Relaxed structures: V5Ir

Biaxial strain was applied to V5Ir in the (100) plane. Positive strain is tensile. Indices refer to the conventional cell of the ordered crystal (Cmmm). On the cubic axes of the simpler crystal in which V and Ir aren't told apart, (100) is of the type {110}. The atoms and the rest of the lattice relaxed, so that the only stress is the imposed one.

V5Ir (Cmmm), relaxed in r2SCAN (VASP):
{"group": "Cmmm", "cell": {"a": 4.302, "b": 12.531, "c": 2.958}, "sites": [["Ir", "2c", 0, 0.5, 0.5], ["V", "2a", 0, 0, 0], ["V", "4i", 0, 0.3294, 0], ["V", "4j", 0, 0.1658, 0.5]]}

V5Ir (Cmmm), relaxed in PBEsol (GPAW):
{"group": "Cmmm", "cell": {"a": 4.267, "b": 12.489, "c": 2.945}, "sites": [["Ir", "2c", 0, 0.5, 0.5], ["V", "2a", 0, 0, 0], ["V", "4i", 0, 0.3293, 0], ["V", "4j", 0, 0.1657, 0.5]]}

V5Ir (Cmmm), -1.5% biaxial strain in the (100) plane, relaxed in r2SCAN (VASP):
{"group": "Cmmm", "cell": {"a": 4.366, "b": 12.343, "c": 2.914}, "sites": [["Ir", "2c", 0, 0.5, 0.5], ["V", "2a", 0, 0, 0], ["V", "4i", 0, 0.3286, 0], ["V", "4j", 0, 0.1654, 0.5]]}

V5Ir (Cmmm), -1.5% biaxial strain in the (100) plane, relaxed in PBEsol (GPAW):
{"group": "Cmmm", "cell": {"a": 4.331, "b": 12.301, "c": 2.901}, "sites": [["Ir", "2c", 0, 0.5, 0.5], ["V", "2a", 0, 0, 0], ["V", "4i", 0, 0.3284, 0], ["V", "4j", 0, 0.1653, 0.5]]}

V5Ir (Cmmm), +1.5% biaxial strain in the (100) plane, relaxed in r2SCAN (VASP):
{"group": "Cmmm", "cell": {"a": 4.227, "b": 12.719, "c": 3.003}, "sites": [["Ir", "2c", 0, 0.5, 0.5], ["V", "2a", 0, 0, 0], ["V", "4i", 0, 0.3302, 0], ["V", "4j", 0, 0.1662, 0.5]]}

V5Ir (Cmmm), +1.5% biaxial strain in the (100) plane, relaxed in PBEsol (GPAW):
{"group": "Cmmm", "cell": {"a": 4.199, "b": 12.675, "c": 2.989}, "sites": [["Ir", "2c", 0, 0.5, 0.5], ["V", "2a", 0, 0, 0], ["V", "4i", 0, 0.3302, 0], ["V", "4j", 0, 0.1659, 0.5]]}

V5Ir (Cmmm), +3% biaxial strain in the (100) plane, relaxed in r2SCAN (VASP):
{"group": "Cmmm", "cell": {"a": 4.155, "b": 12.907, "c": 3.047}, "sites": [["Ir", "2c", 0, 0.5, 0.5], ["V", "2a", 0, 0, 0], ["V", "4i", 0, 0.3309, 0], ["V", "4j", 0, 0.1666, 0.5]]}

V5Ir (Cmmm), +3% biaxial strain in the (100) plane, relaxed in PBEsol (GPAW):
{"group": "Cmmm", "cell": {"a": 4.132, "b": 12.863, "c": 3.034}, "sites": [["Ir", "2c", 0, 0.5, 0.5], ["V", "2a", 0, 0, 0], ["V", "4i", 0, 0.3309, 0], ["V", "4j", 0, 0.1662, 0.5]]}

V5Ir (Cmmm), +3% biaxial strain in the (100) plane, other dimensions held, relaxed in r2SCAN (VASP):
{"group": "Cmmm", "cell": {"a": 4.302, "b": 12.907, "c": 3.047}, "sites": [["Ir", "2c", 0, 0.5, 0.5], ["V", "2a", 0, 0, 0], ["V", "4i", 0, 0.3307, 0], ["V", "4j", 0, 0.1663, 0.5]]}

V5Ir (Cmmm), +3% biaxial strain in the (100) plane, other dimensions held, relaxed in PBEsol (GPAW):
{"group": "Cmmm", "cell": {"a": 4.267, "b": 12.863, "c": 3.034}, "sites": [["Ir", "2c", 0, 0.5, 0.5], ["V", "2a", 0, 0, 0], ["V", "4i", 0, 0.3307, 0], ["V", "4j", 0, 0.166, 0.5]]}
